Relaxed structures: Ga2Sb4N3P3

In Ga2Sb4N3P3, every Ga atom was replaced by B or In. Each began in the structure of Ga2Sb4N3P3, and the atoms and the lattice relaxed within its symmetry.

Ga2Sb4N3P3 (P3m1), unstable to distortion according to a learned potential, relaxed in rVV10:
{"group": "P3m1", "cell": {"a": 3.721, "c": 21.27}, "sites": [["Ga", "1b", "1/3", "2/3", 0.6279], ["Ga", "1c", "2/3", "1/3", 0.7834], ["N", "1b", "1/3", "2/3", 0.5166], ["N", "1c", "2/3", "1/3", 0.3988], ["N", "1c", "2/3", "1/3", 0.6117], ["P", "1b", "1/3", "2/3", 0.1365], ["P", "1b", "1/3", "2/3", 0.7441], ["P", "1c", "2/3", "1/3", 0.8992], ["Sb", "1b", "1/3", "2/3", 0.358], ["Sb", "1b", "1/3", "2/3", 0.9691], ["Sb", "1c", "2/3", "1/3", 0.2053], ["Sb", "1c", "2/3", "1/3", 0.5093]]}

In2Sb4N3P3 (P3m1), held on the lattice of Ga2Sb4N3P3, relaxed in rVV10:
{"group": "P3m1", "cell": {"a": 3.721, "c": 21.272}, "sites": [["In", "1b", "1/3", "2/3", 0.6238], ["In", "1c", "2/3", "1/3", 0.8008], ["N", "1b", "1/3", "2/3", 0.4947], ["N", "1c", "2/3", "1/3", 0.3876], ["N", "1c", "2/3", "1/3", 0.5977], ["P", "1b", "1/3", "2/3", 0.142], ["P", "1b", "1/3", "2/3", 0.745], ["P", "1c", "2/3", "1/3", 0.9216], ["Sb", "1b", "1/3", "2/3", 0.3501], ["Sb", "1b", "1/3", "2/3", 0.9914], ["Sb", "1c", "2/3", "1/3", 0.2104], ["Sb", "1c", "2/3", "1/3", 0.4947]]}
